Relaxed structures from a DFT study of C on Pb's site in Pb2ZrTiO6 (R3m)

They can include metastable forms and reference structures, such as a clean host or a free molecule. Learned potentials proposed many of the starting structures, and made any amorphous part.

A periodic cell (CO78Pb25Ti13Zr13, charge -3, atomic moments summing to 0.6 μB), relaxed in r2SCAN:
130
Lattice="11.4679 -3.3105 4.7477 8.6009 1.6552 -9.4954 2.867 8.2762 9.4954" pbc="T T T"
O 9.896 2.595 -7.443
Ti 8.632 1.639 -6.296
O 12.926 0.836 -5.267
O 10.063 0.899 -5.267
O 7.174 0.806 -5.236
O 8.478 3.298 -5.191
Pb 11.458 3.277 -4.765
Zr 17.297 -0.069 -3.885
Zr 11.48 0.006 -3.848
Zr 8.605 4.959 -3.846
O 15.567 -0.739 -2.887
O 5.836 1.757 -2.857
O 12.755 4.173 -2.862
O 12.895 -0.981 -2.822
O 16.985 1.738 -2.819
O 11.462 1.762 -2.834
O 10.077 4.081 -2.815
O 7.017 4.223 -2.827
O 18.547 -0.871 -2.609
Pb 14.565 1.538 -2.501
Pb 8.618 1.648 -2.408
Pb 11.464 6.52 -2.408
Ti 14.361 -1.687 -1.517
Ti 5.714 3.285 -1.477
Ti 11.503 3.286 -1.464
Ti 17.208 3.302 -1.5
O 8.582 0 -0.573
O 7.223 2.519 -0.566
O 18.648 2.518 -0.568
O 11.436 4.981 -0.556
O 17.221 4.97 -0.583
O 10.004 7.421 -0.569
O 12.942 7.358 -0.565
O 2.892 -0.01 -0.549
O 14.237 -0.02 -0.548
O 4.407 2.374 -0.493
O 10.068 2.451 -0.513
O 15.778 2.493 -0.515
O 12.914 2.565 -0.518
Pb 17.398 -0.113 -0.114
Pb 11.594 0.002 -0.114
Pb 5.653 0.083 -0.031
Pb 8.65 4.95 -0.009
Pb 14.245 4.993 -0.032
Zr 2.759 1.599 0.873
Zr 8.624 1.634 0.901
Zr 14.399 1.655 0.87
Zr 17.173 6.626 0.871
Zr 11.459 6.74 0.882
O 11.796 -1.506 1.679
O 12.747 0.908 1.786
O 2.913 3.414 1.841
O 20.126 3.455 1.834
O 4.317 0.764 1.896
O 7.009 0.836 1.852
O 8.648 3.387 1.903
O 14.289 3.409 1.933
O 7.218 5.671 1.875
O 18.641 5.687 1.89
O 9.915 5.816 1.875
O 12.95 5.755 1.851
O 15.625 5.789 1.858
O 10.048 0.669 1.965
O 15.754 0.695 1.981
O 11.451 8.352 2.046
Pb 8.606 -1.738 2.249
Pb 14.317 -1.67 2.272
Pb 17.271 3.241 2.319
Pb 5.686 3.284 2.29
Pb 11.607 3.293 2.281
Pb 8.72 8.278 2.324
Pb 14.381 8.261 2.345
Ti 5.753 -0.01 3.246
Ti 11.531 0 3.177
Ti 8.615 4.951 3.252
Ti 14.356 4.973 3.259
Ti 20.066 4.959 3.293
C 10.26 -1.431 3.94
O 7.22 -0.771 4.143
O 13.089 -0.666 4.116
O 11.646 1.806 4.11
O 18.63 3.963 4.122
O 17.1 1.628 4.221
O 5.705 1.654 4.197
O 7.171 4.117 4.184
O 4.313 4.153 4.168
O 10.02 4.179 4.226
O 15.777 4.207 4.202
O 12.892 4.274 4.228
O 8.547 6.623 4.184
O 14.295 6.682 4.151
O 19.736 6.457 4.342
O 10.224 -0.318 4.74
Pb 14.286 1.57 4.676
Pb 8.532 1.694 4.731
Pb 5.774 6.62 4.707
Pb 11.521 6.567 4.71
Pb 17.265 6.587 4.699
Zr 5.716 3.319 5.625
Zr 11.471 3.28 5.615
Zr 17.203 3.279 5.635
Zr 8.636 8.261 5.641
O 9.942 2.363 6.587
O 7.238 2.477 6.648
O 5.746 5.072 6.611
O 17.334 5.075 6.583
O 4.388 7.371 6.639
O 7.068 7.419 6.615
O 12.792 7.403 6.613
O 12.959 2.393 6.663
O 15.668 2.517 6.7
O 11.489 5.045 6.655
O 10.09 7.336 6.667
Pb 11.558 -0.025 7.107
Pb 8.574 4.991 7.065
Pb 14.343 4.98 7.069
Ti 14.339 1.675 8.002
Ti 5.688 6.636 8.007
Ti 11.467 6.609 8.009
O 12.949 0.748 8.948
O 15.834 5.645 8.876
O 7.179 5.795 8.896
O 12.943 5.826 8.941
O 18.678 5.859 8.93
O 14.259 3.281 8.996
O 10.058 5.752 8.952
Pb 11.418 3.327 9.481
Zr 14.343 4.944 10.408
O 12.724 4.269 11.443
O 8.527 6.714 11.398

A periodic cell (CO78Pb25Ti13Zr13, charge -1, atomic moments summing to 0.9 μB), relaxed in r2SCAN:
130
Lattice="11.4679 -3.3105 4.7477 8.6009 1.6552 -9.4954 2.867 8.2762 9.4954" pbc="T T T"
O 9.599 2.512 -7.993
Ti 8.537 1.608 -6.149
O 10.261 1.029 -5.395
O 12.999 0.779 -5.29
O 15.753 0.759 -5.306
O 8.835 3.368 -5.322
O 7.467 0.841 -4.871
Pb 11.346 3.264 -4.823
Zr 17.662 -0.089 -3.924
Zr 11.547 0.015 -3.887
Zr 8.565 4.925 -3.864
O 15.781 -0.78 -2.96
O 17.222 1.698 -2.931
O 11.377 1.785 -2.851
O 10.2 4.24 -2.884
O 13.021 -0.829 -2.784
O 5.534 1.735 -2.792
O 7.153 3.988 -2.793
O 12.867 4.101 -2.775
Pb 14.709 1.399 -2.589
Pb 8.729 1.534 -2.495
Pb 11.407 6.437 -2.454
O 18.45 -1.06 -2.342
Ti 14.312 -1.7 -1.509
Ti 5.776 3.33 -1.548
Ti 11.52 3.281 -1.474
Ti 17.186 3.337 -1.491
O 3.033 0.026 -0.567
O 14.515 0.009 -0.552
O 15.793 2.466 -0.592
O 4.107 2.645 -0.578
O 9.953 2.622 -0.586
O 11.518 4.98 -0.55
O 10.015 7.368 -0.553
O 8.772 0.002 -0.523
O 7.038 2.419 -0.485
O 18.629 2.48 -0.524
O 17.229 4.96 -0.542
O 13 7.419 -0.463
O 12.818 2.482 -0.406
Pb 11.299 -0.186 -0.207
Pb 17.084 -0.041 -0.158
Pb 5.8 -0.144 -0.092
Pb 14.204 4.946 -0.05
Pb 8.694 5.023 -0.084
Zr 3.024 1.676 0.823
Zr 8.574 1.706 0.818
Zr 14.287 1.606 0.879
Zr 17.193 6.579 0.884
Zr 11.476 6.813 0.882
O 11.326 -1.508 1.824
O 10.262 0.993 1.802
O 10.026 5.649 1.828
O 7.169 0.689 1.891
O 4.359 0.805 1.946
O 15.938 0.913 1.866
O 2.693 3.368 1.891
O 8.52 3.404 1.922
O 14.404 3.396 1.88
O 20.054 3.398 1.9
O 12.916 5.671 1.862
O 18.701 5.748 1.935
O 7.282 5.801 1.888
O 15.628 5.804 1.894
O 13.028 0.599 2.111
Pb 14.536 -1.75 2.176
Pb 11.44 3.597 2.18
O 11.469 8.28 2.202
Pb 8.469 8.357 2.239
Pb 8.577 -1.667 2.259
Pb 17.09 3.232 2.282
Pb 5.875 3.418 2.318
Pb 14.438 8.234 2.336
Ti 11.379 0.141 3.058
Ti 8.604 5.007 3.216
Ti 14.346 4.972 3.239
Ti 5.817 0.002 3.255
Ti 20.092 4.952 3.254
O 9.812 -0.57 3.987
O 5.868 1.657 4.192
O 17.241 1.679 4.186
O 4.315 4.143 4.209
O 12.925 4.145 4.18
O 15.75 4.121 4.196
O 7.152 4.249 4.201
O 10.081 4.179 4.195
O 18.671 4.175 4.228
O 20.092 6.63 4.214
O 8.733 6.687 4.184
O 14.262 6.651 4.173
O 11.56 1.59 4.275
O 12.406 -1.217 4.457
Pb 8.64 1.554 4.663
Pb 14.348 1.737 4.659
Pb 5.716 6.53 4.733
Pb 11.484 6.634 4.651
Pb 17.465 6.783 4.674
C 11.694 -1.885 5.343
Zr 5.728 3.238 5.641
Zr 11.439 3.324 5.558
Zr 17.223 3.343 5.601
Zr 8.639 8.241 5.625
O 15.748 2.356 6.618
O 7.334 2.492 6.644
O 13.053 2.553 6.645
O 5.814 5.039 6.642
O 11.603 5.08 6.64
O 7.08 7.409 6.592
O 12.793 7.535 6.575
O 10.038 2.388 6.673
O 17.326 5.076 6.685
O 4.416 7.388 6.688
O 10.068 7.38 6.792
Pb 14.185 4.868 7.041
Pb 8.404 4.954 7.013
Pb 11.526 0.32 7.116
Ti 14.379 1.677 7.998
Ti 11.432 6.567 7.962
Ti 5.688 6.653 8.029
O 14.441 3.347 8.931
O 7.252 5.828 8.89
O 13.055 5.843 8.891
O 18.812 5.894 8.901
O 12.893 0.99 8.972
O 10.114 5.806 9.043
O 15.9 5.829 9.062
Pb 11.451 3.275 9.504
Zr 14.354 4.951 10.44
O 12.797 4.074 11.356
O 8.558 6.714 11.359

A periodic cell (CO78Pb25Ti13Zr13, charge +1, atomic moments summing to 0.9 μB), relaxed in r2SCAN:
130
Lattice="11.4679 -3.3105 4.7477 8.6009 1.6552 -9.4954 2.867 8.2762 9.4954" pbc="T T T"
O 9.968 2.654 -7.285
Ti 8.725 1.642 -6.311
O 12.92 0.767 -5.283
O 15.738 0.788 -5.284
O 7.131 0.821 -5.249
O 9.989 0.77 -5.2
O 8.441 3.227 -5.121
Pb 11.557 3.365 -4.9
Zr 11.542 0.025 -3.878
Zr 17.377 -0.035 -3.905
Zr 8.603 4.924 -3.865
O 15.647 -0.821 -2.864
O 5.654 1.744 -2.913
O 17.167 1.718 -2.87
O 12.794 4.034 -2.929
O 12.909 -1.014 -2.778
O 11.37 1.707 -2.793
O 10.113 4.126 -2.796
O 7.013 4.154 -2.766
O 18.606 -0.9 -2.639
Pb 11.413 6.415 -2.571
Pb 8.845 1.673 -2.504
Pb 14.635 1.722 -2.548
Ti 14.41 -1.594 -1.532
Ti 5.781 3.312 -1.528
Ti 11.569 3.323 -1.51
Ti 17.262 3.309 -1.512
O 8.689 -0.019 -0.569
O 4.313 2.177 -0.578
O 7.113 2.372 -0.555
O 18.667 2.471 -0.577
O 17.254 4.926 -0.566
O 11.613 5.03 -0.596
O 10.002 7.352 -0.575
O 14.309 -0.057 -0.474
O 10.072 2.507 -0.529
O 12.93 2.512 -0.542
O 15.797 2.473 -0.536
O 12.844 7.78 -0.546
O 2.064 0.02 -0.351
Pb 17.482 -0.157 -0.226
Pb 11.488 0.107 -0.068
Pb 5.791 0.18 -0.099
Pb 8.636 5.113 -0.056
Pb 14.341 4.878 -0.037
Zr 8.624 1.732 0.85
Zr 14.415 1.64 0.853
Zr 2.789 1.662 0.879
Zr 11.454 6.7 0.902
O 4.291 0.608 1.796
O 7.081 0.717 1.847
O 12.727 0.91 1.848
O 2.975 3.39 1.833
O 20.113 3.404 1.844
O 13.012 5.81 1.812
O 11.445 -1.506 1.883
O 10.03 0.726 1.877
O 8.603 3.415 1.919
O 14.254 3.414 1.859
O 18.634 5.585 1.949
O 7.166 5.699 1.929
O 15.719 5.703 1.884
O 9.935 5.786 1.876
Pb 14.618 -1.514 2.122
O 15.665 0.681 2.091
O 11.416 8.336 2.051
Pb 8.763 -1.466 2.222
Pb 11.632 3.258 2.236
Pb 5.75 3.457 2.211
Pb 17.407 3.476 2.2
Pb 14.558 8.237 2.245
Pb 8.819 8.395 2.258
Ti 5.794 -0.021 3.205
Ti 11.555 -0.018 3.231
Ti 14.42 4.978 3.208
Ti 20.177 5.018 3.225
Ti 8.656 4.932 3.257
O 11.361 1.701 4.142
O 10.021 -0.773 4.188
O 12.983 -0.585 4.216
O 5.655 1.59 4.151
O 4.271 4.021 4.156
O 18.668 3.98 4.164
O 7.162 4.114 4.183
O 15.754 4.108 4.182
O 12.888 4.162 4.154
O 8.499 6.608 4.202
O 14.286 6.59 4.19
Pb 5.998 6.82 4.158
O 9.992 4.175 4.276
O 19.934 6.549 4.282
O 17.061 1.476 4.367
Pb 8.798 1.634 4.632
Pb 11.702 6.646 4.601
Pb 17.423 6.771 4.577
Pb 14.464 1.591 4.65
Zr 5.797 3.236 5.527
Zr 17.218 3.335 5.549
Zr 11.61 3.282 5.577
Zr 8.727 8.239 5.607
O 7.197 2.333 6.646
O 9.936 2.472 6.588
O 5.523 4.925 6.616
O 12.851 7.31 6.607
O 7.008 7.508 6.601
O 12.965 2.327 6.688
O 15.705 2.473 6.735
O 11.421 4.99 6.667
O 17.195 4.974 6.721
O 10.116 7.333 6.71
Pb 9.04 4.824 6.908
Pb 14.536 5.139 7.002
Pb 11.609 0.016 7.071
O 4.093 7.498 7.17
Ti 6.14 6.282 7.665
Ti 14.397 1.699 8.02
Ti 11.534 6.647 7.993
C 4.457 7.338 8.434
O 12.938 0.678 8.929
O 18.627 5.75 8.919
O 10.159 5.714 8.99
O 15.839 5.652 9.014
O 7.202 5.794 9.046
O 12.976 5.785 8.965
O 14.309 3.2 9.136
Pb 11.565 3.311 9.428
Zr 8.689 4.975 10.333
Zr 14.328 5.031 10.346
O 12.726 4.186 11.387
O 8.575 6.607 11.487

A periodic cell (CO36Pb11Ti6Zr6), relaxed in r2SCAN:
60
Lattice="5.7339 -6.621 -4.7477 -2.867 8.2762 -4.7477 5.7339 6.621 4.7477" pbc="T T T"
O 4.298 2.602 -7.324
O 1.534 2.824 -7.148
Ti 2.886 1.777 -6.204
O 4.268 0.663 -5.425
O 1.474 5.689 -5.404
O 5.688 -1.695 -5.286
O 4.46 5.718 -5.285
O 7.281 6.499 -5.072
Pb 0.136 3.331 -5.02
O 2.97 3.132 -4.938
Pb 5.645 3.376 -4.87
C 7.49 7.438 -4.192
Zr 5.674 0.024 -3.97
Zr 2.869 5.031 -3.933
O 8.391 7.057 -3.287
O 7.164 -0.972 -2.942
O 5.706 1.807 -2.943
O 7.034 4.344 -2.915
O 2.914 6.782 -2.899
O 1.535 9.082 -2.89
O 4.273 9.182 -2.93
O 4.242 -0.869 -2.843
O 4.334 4.185 -2.779
O 1.311 4.251 -2.843
Pb 5.47 -3.217 -2.664
Pb 8.769 1.59 -2.576
Pb 2.951 1.772 -2.462
Pb 0.05 6.52 -2.49
Pb 5.555 6.463 -2.377
Ti 8.447 -1.589 -1.712
Ti 2.832 -1.549 -1.513
Ti 0.085 3.287 -1.524
Ti 5.777 3.305 -1.544
Ti 2.829 8.277 -1.55
O 8.252 0.104 -0.786
O 10.082 2.425 -0.604
O 4.359 2.456 -0.583
O 1.535 2.587 -0.566
O 7.164 2.594 -0.575
O 1.437 7.424 -0.613
O 7.185 7.384 -0.602
O 4.279 7.545 -0.57
O 2.758 9.983 -0.578
O 4.416 12.272 -0.614
O 2.907 -0.029 -0.494
O 5.639 4.981 -0.497
Pb 8.643 4.801 -0.168
Pb 5.753 0.163 -0.109
Pb 3.006 4.916 -0.131
Zr 2.955 11.507 0.745
Zr 8.891 1.358 0.757
Zr 2.797 1.636 0.931
Zr 5.817 6.664 0.892
O 8.654 3.356 1.689
O 4.125 5.982 1.838
O 5.772 8.477 1.826
O 3.082 3.469 1.898
O 7.254 5.711 1.92
Pb 6.178 3.154 1.98
O 4.298 10.868 1.982

A periodic cell (CO36Pb11Ti6Zr6), relaxed in r2SCAN:
60
Lattice="5.7339 -6.621 -4.7477 -2.867 8.2762 -4.7477 5.7339 6.621 4.7477" pbc="T T T"
O 4.018 2.239 -7.813
Ti 2.707 1.736 -6.087
O 4.307 0.811 -5.406
O 5.79 -1.726 -5.255
O 1.38 5.776 -5.279
O 4.247 5.818 -5.348
O 2.985 3.281 -5.178
O 7.043 5.734 -5.245
Pb 5.774 3.423 -4.849
Zr 5.644 0.078 -3.973
Zr 8.623 4.953 -4.016
Zr 2.887 4.983 -3.925
C -1.763 7.603 -3.455
O 8.624 6.976 -3.021
O 4.237 -0.962 -2.914
O 7.131 -0.926 -2.891
O 5.777 1.791 -2.89
O 1.423 4.08 -2.851
O 4.487 4.22 -2.883
O 3.015 6.756 -2.876
O 4.131 9.222 -2.904
O 7.18 4.168 -2.837
O 1.38 8.953 -2.812
Pb 5.815 -3.008 -2.584
Pb 0.242 6.451 -2.565
Pb 2.623 1.633 -2.512
Pb 8.472 1.655 -2.463
Pb 5.6 6.512 -2.453
O 7.097 9.126 -2.522
Ti 8.659 -1.661 -1.505
Ti 2.86 -1.603 -1.538
Ti -0.027 3.264 -1.495
Ti 5.723 3.316 -1.523
Ti 2.868 8.271 -1.509
O 2.949 0.032 -0.673
O 4.336 12.246 -0.704
O 8.452 -0.002 -0.551
O 1.453 2.5 -0.587
O 7.139 2.491 -0.592
O 9.996 2.504 -0.578
O 4.36 7.504 -0.591
O 4.323 2.517 -0.516
O 5.753 4.983 -0.547
O 1.547 7.398 -0.493
O 2.837 9.91 -0.513
O 7.228 7.393 -0.414
Pb 5.877 0.038 -0.107
Pb 8.554 4.912 -0.112
Pb 2.693 4.952 -0.062
Pb 5.713 9.992 -0.099
Zr 2.937 1.652 0.768
Zr 8.758 1.576 0.87
Zr 5.653 6.596 0.917
O 8.488 3.414 1.746
O 2.717 3.324 1.893
O 4.108 5.751 1.898
O 7.223 5.762 1.891
O 5.76 8.394 1.866
O 4.425 10.859 1.875
Pb 6.029 3.235 2.099

A periodic cell (CO36Pb11Ti6Zr6), relaxed in r2SCAN:
60
Lattice="5.7339 -6.621 -4.7477 -2.867 8.2762 -4.7477 5.7339 6.621 4.7477" pbc="T T T"
O 4.335 2.515 -7.199
Ti 2.966 1.706 -6.056
O 7.108 5.666 -5.353
O 5.725 -1.653 -5.288
O 4.352 5.704 -5.321
O 1.505 5.848 -5.291
O 4.194 0.718 -5.143
O 2.687 3.241 -5.116
Pb 5.826 3.481 -4.855
Pb 3.002 -1.631 -4.806
Pb 0.059 3.364 -4.795
Zr 8.645 4.981 -3.998
Zr 5.835 0.075 -3.88
Zr 2.925 4.995 -3.895
C 8.124 8.026 -3.891
O 8.51 6.997 -3.09
O 7.428 8.869 -3.089
O 7.241 -1.004 -2.876
O 2.807 6.762 -2.854
O 1.581 9.198 -2.887
O 3.025 -3.257 -2.823
O 4.364 -0.926 -2.84
O 1.647 -0.821 -2.839
O 5.859 1.785 -2.817
O 4.393 4.115 -2.812
O 1.294 4.258 -2.845
O 7.109 4.279 -2.819
O 4.304 9.065 -2.777
Pb 5.705 -3.019 -2.51
Pb 8.742 1.707 -2.453
Pb 0.206 6.465 -2.476
Pb 2.888 1.605 -2.374
Pb 5.747 6.505 -2.363
Ti 2.826 -1.679 -1.49
Ti 8.647 -1.574 -1.495
Ti 0.016 3.291 -1.472
Ti 5.757 3.307 -1.497
Ti 2.947 8.267 -1.491
O 8.477 0.022 -0.588
O 10.023 2.55 -0.571
O 7.141 7.394 -0.598
O 1.432 7.46 -0.59
O 3.008 0.011 -0.529
O 1.496 2.549 -0.55
O 4.379 2.472 -0.549
O 7.211 2.548 -0.498
O 5.672 4.969 -0.484
O 4.282 7.453 -0.494
O 2.829 9.923 -0.491
O 4.445 12.35 -0.49
Pb 5.597 0.042 -0.087
Pb 2.941 4.868 -0.06
Zr 8.559 1.683 0.816
Zr 2.685 1.541 0.924
Zr 5.795 6.606 0.942
O 3.022 3.382 1.788
O 4.212 5.805 1.921
O 5.775 8.442 1.861
O 4.328 10.778 1.918
Pb 5.453 3.174 2.12

A periodic cell (CO36Pb11Ti6Zr6, charge +2), relaxed in r2SCAN:
60
Lattice="5.7339 -6.621 -4.7477 -2.867 8.2762 -4.7477 5.7339 6.621 4.7477" pbc="T T T"
O 3.751 2.635 -8.335
Ti 2.716 1.55 -6.206
O 4.486 0.974 -5.461
O 3.045 3.329 -5.406
O 5.76 -1.816 -5.256
O 7.164 5.731 -5.347
O 1.453 5.795 -5.327
O 4.297 5.857 -5.259
O 4.936 -4.686 -4.853
O 1.696 0.811 -4.903
Pb 5.713 3.254 -4.917
C 6.166 -4.956 -4.58
Zr 5.696 -0.083 -4.016
Zr 2.9 4.864 -3.919
Zr 8.555 5.101 -3.885
O 7.194 -0.892 -2.852
O 4.119 -0.776 -2.91
O 5.751 1.683 -2.878
O 7.087 4.028 -2.929
O 1.291 4.086 -2.889
O 2.835 6.662 -2.908
O 4.118 9.056 -2.915
O 4.386 4.068 -2.82
Pb 8.329 1.647 -2.672
Pb 3.084 1.433 -2.602
Pb 0.187 6.69 -2.562
O 8.495 6.651 -2.649
O 1.31 8.923 -2.643
Pb 5.643 6.512 -2.538
Pb 5.812 -3.127 -2.393
O 6.9 8.887 -2.421
Ti -0.048 3.415 -1.834
Ti 2.856 -1.663 -1.478
Ti 8.678 -1.637 -1.52
Ti 5.813 3.325 -1.544
Ti 2.91 8.261 -1.504
O 8.533 -0.026 -0.569
O 1.32 2.26 -0.584
O 7.343 2.531 -0.633
O 5.882 4.97 -0.591
O 4.447 7.432 -0.637
O 2.967 -0.04 -0.55
O 4.399 2.489 -0.488
O 1.591 7.271 -0.504
O 2.965 9.817 -0.488
O 4.382 12.259 -0.506
Pb 5.595 9.883 -0.377
Pb 5.898 -0.205 -0.188
Pb 8.446 4.89 -0.111
Pb 2.798 4.986 -0.059
Zr 3.108 1.644 0.798
Zr 8.628 1.502 0.918
Zr 5.711 6.642 0.944
O 8.625 3.315 1.849
O 4.168 5.626 1.811
O 2.703 3.291 1.878
O 5.586 8.367 1.925
O 7.134 5.586 1.969
O 4.2 10.663 2.073
Pb 5.869 3.447 2.265

A periodic cell (CO78Pb25Ti13Zr13, charge +2), relaxed in r2SCAN:
130
Lattice="11.4679 -3.3105 4.7477 8.6009 1.6552 -9.4954 2.867 8.2762 9.4954" pbc="T T T"
Ti 8.447 1.622 -6.21
O 10.276 1.073 -5.417
O 8.772 3.361 -5.393
O 13.126 0.655 -5.258
O 7.392 0.824 -4.979
Pb 11.35 3.259 -4.852
Zr 11.482 0.011 -3.913
Zr 8.598 4.914 -3.863
Zr 17.239 -0.123 -3.804
O 17.348 1.733 -2.95
O 15.595 -0.778 -2.909
O 11.558 1.745 -2.865
O 7.054 4.039 -2.885
O 12.903 -0.958 -2.809
O 5.604 1.696 -2.809
O 10.105 4.032 -2.85
O 12.824 4.149 -2.79
O 18.439 -1.031 -2.476
Pb 8.692 1.587 -2.453
Pb 14.269 1.63 -2.467
Pb 11.446 6.609 -2.417
Ti 14.297 -1.665 -1.492
Ti 5.787 3.318 -1.523
Ti 11.48 3.316 -1.482
Ti 17.178 3.286 -1.515
O 2.989 -0.009 -0.566
O 14.262 -0.001 -0.557
O 15.805 2.373 -0.605
O 7.155 2.469 -0.574
O 12.952 2.549 -0.56
O 8.548 -0.054 -0.518
O 10.065 2.405 -0.534
O 4.286 2.512 -0.509
O 18.634 2.499 -0.536
O 11.426 4.947 -0.528
O 17.146 4.921 -0.546
O 10.002 7.405 -0.549
O 12.97 7.353 -0.54
Pb 11.474 -0.239 -0.298
Pb 5.873 -0.118 -0.12
Pb 17.109 -0.033 -0.08
Pb 8.688 5.047 -0.067
Pb 14.189 5.011 -0.09
Zr 3.088 1.629 0.836
Zr 8.59 1.681 0.857
Zr 14.357 1.693 0.857
Zr 17.153 6.557 0.857
Zr 11.46 6.845 0.884
O 0.891 1.043 1.144
O 11.448 -1.495 1.817
O 6.98 0.873 1.824
O 12.89 5.671 1.842
O 15.81 0.752 1.882
O 12.746 0.904 1.892
O 2.794 3.326 1.902
O 8.575 3.42 1.882
O 14.397 3.435 1.867
O 20.039 3.359 1.898
O 10.007 5.73 1.859
O 18.687 5.698 1.883
O 7.279 5.77 1.873
O 15.626 5.838 1.93
O 4.273 0.648 2.036
O 9.898 0.679 2.088
Pb 11.481 3.668 2.138
O 11.597 8.369 2.123
Pb 8.413 -1.79 2.166
Pb 14.593 -1.819 2.165
Pb 5.859 3.334 2.312
Pb 17.273 3.281 2.296
Pb 8.384 8.22 2.251
Pb 14.348 8.236 2.319
Ti 11.456 0.203 2.94
Ti 14.353 4.935 3.234
Ti 8.607 4.97 3.245
Ti 5.825 -0.011 3.264
Ti 20.074 4.983 3.26
O 7.419 -0.718 4.115
O 12.898 4.09 4.133
O 12.792 -0.967 4.167
O 5.797 1.625 4.209
O 17.193 1.654 4.164
O 7.186 4.147 4.175
O 18.64 4.105 4.186
O 4.329 4.174 4.201
O 10.061 4.196 4.185
O 15.752 4.16 4.223
O 14.205 6.629 4.169
O 19.947 6.623 4.185
O 8.598 6.655 4.158
O 11.401 1.491 4.3
O 10.675 -1.387 4.592
Pb 8.547 1.617 4.68
Pb 14.37 1.671 4.738
Pb 5.678 6.555 4.716
Pb 11.524 6.572 4.683
Pb 17.188 6.629 4.693
C 11.903 -1.599 4.895
Zr 5.695 3.278 5.634
Zr 11.448 3.274 5.559
Zr 17.201 3.298 5.609
Zr 8.639 8.216 5.626
O 7.271 2.407 6.618
O 15.7 2.366 6.603
O 13.015 2.464 6.62
O 5.846 5.05 6.621
O 11.633 5.065 6.594
O 7.005 7.487 6.582
O 12.747 7.565 6.602
O 9.984 2.491 6.698
O 17.324 5.044 6.666
O 4.353 7.317 6.663
O 10.037 7.285 6.728
Pb 8.506 4.862 7.023
Pb 14.215 4.861 7.039
Pb 11.435 0.245 7.126
Ti 14.354 1.643 8.02
Ti 5.722 6.64 8.016
Ti 11.435 6.566 7.975
O 14.373 3.33 8.924
O 7.236 5.823 8.898
O 13.012 5.867 8.883
O 18.733 5.898 8.908
O 12.907 0.915 8.988
O 10.123 5.7 8.977
O 15.834 5.801 9.026
Pb 11.444 3.234 9.466
Zr 14.332 4.958 10.447
O 12.772 4.072 11.37
O 8.8 6.69 11.354

A periodic cell (CO36Pb11Ti6Zr6, charge -4), relaxed in r2SCAN:
60
Lattice="5.7339 -6.621 -4.7477 -2.867 8.2762 -4.7477 5.7339 6.621 4.7477" pbc="T T T"
O 4.406 2.403 -7.426
O 3.115 -0.246 -7.283
O 1.43 3.023 -7.066
Ti 2.793 1.628 -6.437
O 5.868 -1.611 -5.416
O 4.43 0.872 -5.261
O 1.416 5.599 -5.327
O 4.228 5.894 -5.334
Pb 5.46 3.104 -5.246
O 7.045 5.881 -5.157
O 3.137 3.252 -5.142
Zr 8.498 5 -4.05
Zr 5.644 -0.066 -3.944
Zr 2.883 4.955 -3.925
C 7.301 8.465 -3.208
O 7.239 -0.98 -3.009
O 4.266 8.975 -2.977
O 4.298 -1.054 -2.822
Pb 2.524 1.668 -2.764
O 1.483 3.989 -2.849
O 4.425 4.049 -2.795
O 2.794 6.707 -2.823
O 1.571 9.165 -2.832
O 5.851 1.616 -2.742
O 7.286 3.999 -2.74
Pb -0.269 6.515 -2.658
Pb 5.692 6.814 -2.699
Pb 8.286 1.67 -2.642
Pb 5.742 -3.148 -2.49
Ti 2.739 -1.63 -1.636
Ti 8.674 -1.648 -1.628
Ti -0.084 3.281 -1.635
Ti 5.645 3.298 -1.584
Ti 2.816 8.221 -1.57
O 8.339 0.048 -0.779
O 4.363 7.502 -0.597
O 3.013 9.998 -0.643
O 2.975 -0.049 -0.547
O 7.151 2.453 -0.512
O 1.512 2.593 -0.53
O 10.044 2.662 -0.512
O 5.902 4.916 -0.483
Pb 8.33 4.976 -0.503
O 4.384 2.554 -0.425
O 7.295 7.414 -0.39
O 1.538 7.564 -0.425
O 4.402 12.437 -0.382
Pb 5.623 10.179 -0.349
Pb 5.88 -0.007 -0.209
Pb 2.63 4.77 -0.218
Zr 2.808 1.552 0.736
Zr 8.724 1.641 0.718
Zr 5.645 6.62 0.798
O 4.475 10.697 1.843
Pb 5.795 3.04 1.915
O 2.861 3.341 1.934
O 4.218 5.711 1.884
O 7.254 5.833 1.948
O 8.307 3.335 1.983
O 5.845 8.306 1.97

A periodic cell (CO36Pb11Ti6Zr6, charge -3, atomic moments summing to 0.6 μB), relaxed in r2SCAN:
60
Lattice="5.7339 -6.621 -4.7477 -2.867 8.2762 -4.7477 5.7339 6.621 4.7477" pbc="T T T"
O 2.979 0.09 -7.505
O 1.589 2.607 -7.393
O 4.43 2.451 -7.305
Ti 2.799 1.67 -6.319
O 4.299 5.487 -5.417
O 5.851 -1.621 -5.309
O 7.144 5.593 -5.327
O 1.455 5.654 -5.331
O 4.33 0.682 -5.229
Pb 5.501 3.39 -5.139
O 3.042 3.079 -4.994
Pb 3.043 -1.579 -4.842
O 5.339 7.841 -4.743
Zr 5.864 0.08 -3.914
Zr 2.858 5.015 -3.923
Zr 8.544 5.051 -3.897
O -1.248 4.253 -2.902
O 3.002 6.779 -2.935
O 1.642 9.192 -2.864
O 4.416 -0.957 -2.826
O 7.317 -0.913 -2.825
O 1.637 -0.783 -2.793
O 5.668 1.761 -2.819
O 1.474 3.989 -2.809
O 4.412 4.172 -2.785
Pb 3.049 1.934 -2.707
O 7.216 4.106 -2.684
Pb 5.655 -3.087 -2.576
O 4.362 9.192 -2.611
Pb 8.826 1.791 -2.471
Pb -0.223 6.645 -2.474
Pb 5.609 6.52 -2.394
Ti 8.665 -1.673 -1.564
Ti 2.798 -1.656 -1.528
Ti 5.846 3.297 -1.509
Ti 0.054 3.359 -1.502
Ti 2.92 8.332 -1.507
C 9.2 0.12 -0.758
O 4.299 2.489 -0.557
O 9.962 2.827 -0.557
O 1.496 7.492 -0.57
O 7.103 2.344 -0.459
O 1.373 2.459 -0.5
O 5.779 4.914 -0.496
O 4.306 7.335 -0.542
O 7.192 7.422 -0.515
O 4.376 12.35 -0.55
O 3.056 -0.126 -0.413
O 3.001 9.879 -0.41
Pb 5.578 10.049 -0.171
Pb 5.57 0.133 -0.12
Pb 3.046 4.909 -0.103
Zr 2.733 1.591 0.766
Zr 8.686 1.646 0.888
Zr 5.823 6.642 0.921
O 4.357 5.534 1.747
O 2.993 3.335 1.816
O 8.67 3.453 1.854
O 5.552 8.376 1.919
Pb 5.571 3.224 2.147
